Relaxed structures: ScGe

In ScGe, a fraction x of the Sc atoms was replaced by Lu. Every composition used one cell of 8 atoms with 4 of these sites, and the atoms and the lattice relaxed.

ScGe (P21/m), relaxed in SOGGA (VASP):
{"group": "P2_1/m", "cell": {"a": 3.974, "b": 3.723, "c": 5.372, "beta": 111.7}, "sites": [["Ge", "2e", 0.4104, 0.25, 0.8217], ["Sc", "2e", 0.1368, 0.25, 0.2734]]}

ScGe (P21/m), relaxed in HSE06 (our DFT code):
{"group": "P2_1/m", "cell": {"a": 4.022, "b": 3.749, "c": 5.431, "beta": 111.73}, "sites": [["Ge", "2e", 0.4104, 0.25, 0.8208], ["Sc", "2e", 0.1367, 0.25, 0.2736]]}

LuSc3Ge4 (Cm), relaxed in PBEsol (our DFT code):
{"group": "Cm", "cell": {"a": 8.037, "b": 7.518, "c": 5.433, "beta": 111.73}, "sites": [["Ge", "2a", 0.1674, 0.5, 0.1725], ["Ge", "2a", 0.1714, 0, 0.1849], ["Ge", "4b", 0.0808, 0.2484, 0.8222], ["Lu", "2a", 0.305, 0.5, 0.7225], ["Sc", "2a", 0.3081, 0, 0.7293], ["Sc", "4b", 0.4432, 0.2496, 0.2732]]}

LuSc3Ge4 (Cm), relaxed in SOGGA (VASP):
{"group": "Cm", "cell": {"a": 8.025, "b": 7.496, "c": 5.423, "beta": 111.74}, "sites": [["Ge", "2a", 0.167, 0.5, 0.1713], ["Ge", "2a", 0.1709, 0, 0.1834], ["Ge", "4b", 0.0812, 0.2484, 0.8235], ["Lu", "2a", 0.3048, 0.5, 0.7218], ["Sc", "2a", 0.3079, 0, 0.7284], ["Sc", "4b", 0.4434, 0.2496, 0.274]]}

LuScGe2 (Pm), relaxed in r2SCAN (our DFT code):
{"group": "Pm", "cell": {"a": 4.089, "b": 3.818, "c": 5.526, "beta": 111.7}, "sites": [["Ge", "1a", 0.4114, 0, 0.8232], ["Ge", "1b", 0.5893, 0.5, 0.1782], ["Lu", "1b", 0.8625, 0.5, 0.7251], ["Sc", "1a", 0.1368, 0, 0.2736]]}

LuScGe2 (Pm), relaxed in PBEsol (our DFT code):
{"group": "Pm", "cell": {"a": 4.056, "b": 3.783, "c": 5.48, "beta": 111.71}, "sites": [["Ge", "1a", 0.4117, 0, 0.8237], ["Ge", "1b", 0.589, 0.5, 0.1776], ["Lu", "1b", 0.8624, 0.5, 0.7247], ["Sc", "1a", 0.1369, 0, 0.2739]]}

LuScGe2 (Pm), relaxed in SOGGA (VASP):
{"group": "Pm", "cell": {"a": 4.05, "b": 3.772, "c": 5.47, "beta": 111.72}, "sites": [["Ge", "1a", 0.4123, 0, 0.8251], ["Ge", "1b", 0.5884, 0.5, 0.1762], ["Lu", "1b", 0.8619, 0.5, 0.724], ["Sc", "1a", 0.1374, 0, 0.2747]]}

LuScGe2 (started in Pm), relaxed in HSE06 (our DFT code):
{"group": "Amm2", "cell": {"a": 3.808, "b": 4.112, "c": 10.305}, "sites": [["Ge", "2a", 0, 0, 0.5884], ["Ge", "2b", 0.5, 0, 0.4125], ["Lu", "2a", 0, 0, 0.8616], ["Sc", "2b", 0.5, 0, 0.1375]]}

Lu3ScGe4 (Cm), relaxed in PBEsol (our DFT code):
{"group": "Cm", "cell": {"a": 8.175, "b": 7.614, "c": 5.527, "beta": 111.73}, "sites": [["Ge", "2a", 0.167, 0.5, 0.1702], ["Ge", "2a", 0.1705, 0, 0.1818], ["Ge", "4b", 0.0812, 0.2484, 0.8236], ["Lu", "2a", 0.3048, 0.5, 0.722], ["Lu", "4b", 0.4439, 0.2496, 0.2757], ["Sc", "2a", 0.3077, 0, 0.7276]]}

Lu3ScGe4 (Cm), relaxed in SOGGA (VASP):
{"group": "Cm", "cell": {"a": 8.164, "b": 7.591, "c": 5.517, "beta": 111.74}, "sites": [["Ge", "2a", 0.1666, 0.5, 0.1688], ["Ge", "2a", 0.1701, 0, 0.1801], ["Ge", "4b", 0.0815, 0.2484, 0.8251], ["Lu", "2a", 0.3046, 0.5, 0.7213], ["Lu", "4b", 0.444, 0.2496, 0.2764], ["Sc", "2a", 0.3075, 0, 0.7268]]}

LuGe (P21/m), relaxed in r2SCAN (our DFT code):
{"group": "P2_1/m", "cell": {"a": 4.148, "b": 3.869, "c": 5.619, "beta": 111.65}, "sites": [["Ge", "2e", 0.4115, 0.25, 0.8236], ["Lu", "2e", 0.1378, 0.25, 0.2756]]}

LuGe (P21/m), relaxed in PBEsol (our DFT code):
{"group": "P2_1/m", "cell": {"a": 4.118, "b": 3.83, "c": 5.571, "beta": 111.68}, "sites": [["Ge", "2e", 0.4121, 0.25, 0.8245], ["Lu", "2e", 0.1381, 0.25, 0.2762]]}

LuGe (P21/m), relaxed in SOGGA (VASP):
{"group": "P2_1/m", "cell": {"a": 4.114, "b": 3.818, "c": 5.56, "beta": 111.7}, "sites": [["Ge", "2e", 0.4127, 0.25, 0.8263], ["Lu", "2e", 0.1386, 0.25, 0.277]]}
